Relaxed structures: MgY2Rh2

Hydrostatic pressure was applied to MgY2Rh2. The atoms and the lattice relaxed at each pressure.

MgY2Rh2 (Immm), relaxed in r2SCAN (our DFT code):
{"group": "Immm", "cell": {"a": 4.215, "b": 5.956, "c": 8.291}, "sites": [["Mg", "2b", 0, 0.5, 0.5], ["Rh", "4g", 0, 0.2706, 0], ["Y", "4i", 0, 0, 0.2976]]}

MgY2Rh2 (Immm), relaxed in PBEsol (our DFT code):
{"group": "Immm", "cell": {"a": 4.215, "b": 5.875, "c": 8.186}, "sites": [["Mg", "2b", 0, 0.5, 0.5], ["Rh", "4g", 0, 0.2714, 0], ["Y", "4i", 0, 0, 0.297]]}

MgY2Rh2 (Immm), relaxed in optPBE-vdW (VASP):
{"group": "Immm", "cell": {"a": 4.236, "b": 5.987, "c": 8.324}, "sites": [["Mg", "2b", 0, 0.5, 0.5], ["Rh", "4g", 0, 0.2705, 0], ["Y", "4i", 0, 0, 0.2974]]}

MgY2Rh2 (Immm), relaxed in r2SCAN+SOC (our DFT code):
{"group": "Immm", "cell": {"a": 4.214, "b": 5.956, "c": 8.293}, "sites": [["Mg", "2b", 0, 0.5, 0.5], ["Rh", "4g", 0, 0.2707, 0], ["Y", "4i", 0, 0, 0.2976]]}

MgY2Rh2 (Immm), relaxed in HSE06 (our DFT code):
{"group": "Immm", "cell": {"a": 4.163, "b": 5.997, "c": 8.297}, "sites": [["Mg", "2b", 0, 0.5, 0.5], ["Rh", "4g", 0, 0.2676, 0], ["Y", "4i", 0, 0, 0.2993]]}

MgY2Rh2 (Immm), at 1.5 GPa, relaxed in r2SCAN (our DFT code):
{"group": "Immm", "cell": {"a": 4.195, "b": 5.929, "c": 8.243}, "sites": [["Mg", "2b", 0, 0.5, 0.5], ["Rh", "4g", 0, 0.2701, 0], ["Y", "4i", 0, 0, 0.2977]]}

MgY2Rh2 (Immm), at 1.5 GPa, relaxed in PBEsol (our DFT code):
{"group": "Immm", "cell": {"a": 4.196, "b": 5.85, "c": 8.139}, "sites": [["Mg", "2b", 0, 0.5, 0.5], ["Rh", "4g", 0, 0.2709, 0], ["Y", "4i", 0, 0, 0.2971]]}

MgY2Rh2 (Immm), at 1.5 GPa, relaxed in optPBE-vdW (VASP):
{"group": "Immm", "cell": {"a": 4.216, "b": 5.957, "c": 8.274}, "sites": [["Mg", "2b", 0, 0.5, 0.5], ["Rh", "4g", 0, 0.2701, 0], ["Y", "4i", 0, 0, 0.2975]]}

MgY2Rh2 (Immm), at 1.5 GPa, relaxed in r2SCAN+SOC (our DFT code):
{"group": "Immm", "cell": {"a": 4.195, "b": 5.928, "c": 8.245}, "sites": [["Mg", "2b", 0, 0.5, 0.5], ["Rh", "4g", 0, 0.2702, 0], ["Y", "4i", 0, 0, 0.2977]]}

MgY2Rh2 (Immm), at 1.5 GPa, relaxed in HSE06 (our DFT code):
{"group": "Immm", "cell": {"a": 4.147, "b": 5.967, "c": 8.247}, "sites": [["Mg", "2b", 0, 0.5, 0.5], ["Rh", "4g", 0, 0.2673, 0], ["Y", "4i", 0, 0, 0.2992]]}

MgY2Rh2 (Immm), at 3 GPa, relaxed in r2SCAN (our DFT code):
{"group": "Immm", "cell": {"a": 4.176, "b": 5.904, "c": 8.198}, "sites": [["Mg", "2b", 0, 0.5, 0.5], ["Rh", "4g", 0, 0.2696, 0], ["Y", "4i", 0, 0, 0.2977]]}

MgY2Rh2 (Immm), at 3 GPa, relaxed in PBEsol (our DFT code):
{"group": "Immm", "cell": {"a": 4.178, "b": 5.826, "c": 8.095}, "sites": [["Mg", "2b", 0, 0.5, 0.5], ["Rh", "4g", 0, 0.2704, 0], ["Y", "4i", 0, 0, 0.2972]]}

MgY2Rh2 (Immm), at 3 GPa, relaxed in optPBE-vdW (VASP):
{"group": "Immm", "cell": {"a": 4.197, "b": 5.93, "c": 8.227}, "sites": [["Mg", "2b", 0, 0.5, 0.5], ["Rh", "4g", 0, 0.2697, 0], ["Y", "4i", 0, 0, 0.2975]]}

MgY2Rh2 (Immm), at 3 GPa, relaxed in r2SCAN+SOC (our DFT code):
{"group": "Immm", "cell": {"a": 4.176, "b": 5.903, "c": 8.2}, "sites": [["Mg", "2b", 0, 0.5, 0.5], ["Rh", "4g", 0, 0.2697, 0], ["Y", "4i", 0, 0, 0.2977]]}

MgY2Rh2 (Immm), at 3 GPa, relaxed in HSE06 (our DFT code):
{"group": "Immm", "cell": {"a": 4.131, "b": 5.939, "c": 8.199}, "sites": [["Mg", "2b", 0, 0.5, 0.5], ["Rh", "4g", 0, 0.267, 0], ["Y", "4i", 0, 0, 0.2991]]}

MgY2Rh2 (Immm), at 6 GPa, relaxed in r2SCAN (our DFT code):
{"group": "Immm", "cell": {"a": 4.142, "b": 5.857, "c": 8.115}, "sites": [["Mg", "2b", 0, 0.5, 0.5], ["Rh", "4g", 0, 0.2688, 0], ["Y", "4i", 0, 0, 0.2978]]}

MgY2Rh2 (Immm), at 6 GPa, relaxed in PBEsol (our DFT code):
{"group": "Immm", "cell": {"a": 4.145, "b": 5.782, "c": 8.014}, "sites": [["Mg", "2b", 0, 0.5, 0.5], ["Rh", "4g", 0, 0.2696, 0], ["Y", "4i", 0, 0, 0.2974]]}

MgY2Rh2 (Immm), at 6 GPa, relaxed in optPBE-vdW (VASP):
{"group": "Immm", "cell": {"a": 4.162, "b": 5.881, "c": 8.142}, "sites": [["Mg", "2b", 0, 0.5, 0.5], ["Rh", "4g", 0, 0.269, 0], ["Y", "4i", 0, 0, 0.2976]]}

MgY2Rh2 (Immm), at 6 GPa, relaxed in r2SCAN+SOC (our DFT code):
{"group": "Immm", "cell": {"a": 4.142, "b": 5.857, "c": 8.117}, "sites": [["Mg", "2b", 0, 0.5, 0.5], ["Rh", "4g", 0, 0.2689, 0], ["Y", "4i", 0, 0, 0.2978]]}

MgY2Rh2 (Immm), at 6 GPa, relaxed in HSE06 (our DFT code):
{"group": "Immm", "cell": {"a": 4.103, "b": 5.888, "c": 8.112}, "sites": [["Mg", "2b", 0, 0.5, 0.5], ["Rh", "4g", 0, 0.2665, 0], ["Y", "4i", 0, 0, 0.299]]}
